BaSrNb2O6 (Fm-3m)

BaSrNb2O6 was built from BaSrTi2O6 (Fm-3m; itself made from SrTiO3 by substitution) by replacing Ti by Nb.

How was it computed?
PBEsol: plane-wave DFT (VASP), gave the structure
MACE-MPA-0: machine-learned potential, relaxed for itself

Computing times, on virtual CPUs of a shared server
Method | k-points | One run
PBEsol (VASP) | 7×7×7 | 1.9 min on 1 CPU
MACE-MPA-0 | n/a | under 1 s on 1 CPU
One run is the wall time to compute the 10-atom cell from scratch, at fixed geometry with those k-points, plus any analysis of its bands, orbitals and charges, which differs between methods.

The density of states is a broadened average over interpolated bands, and can be 20% or more from the value at the Fermi level itself.

Where are the atoms?
data_BaSrNb2O6
_symmetry_space_group_name_H-M 'Fm-3m'
_symmetry_Int_Tables_number 225
_cell_length_a 8.102
_cell_length_b 8.102
_cell_length_c 8.102
_cell_angle_alpha 90
_cell_angle_beta 90
_cell_angle_gamma 90
loop_
_atom_site_label
_atom_site_fract_x
_atom_site_fract_y
_atom_site_fract_z
O1 0 0.25 0.25
Nb1 0.25 0.25 0.25
Sr1 0 0 0
Ba1 0 0 0.5

What does the calculation predict?
Formation energy (eV/atom): PBEsol gives −2.971, MACE-MPA-0 gives −2.909
Volume per atom (Å³): PBEsol gives 13.30, MACE-MPA-0 gives 13.94
Bulk modulus (GPa): MACE-MPA-0 gives 163
Density of states at E_F (states/eV per atom): PBEsol gives 0.25

It has no band gap in PBEsol, and the states at the Fermi level are mainly Nb d.

What is known of its stability?
At 0 K, MACE-MPA-0 finds it unstable, with imaginary vibration at the zone centre (down to 51i cm⁻¹).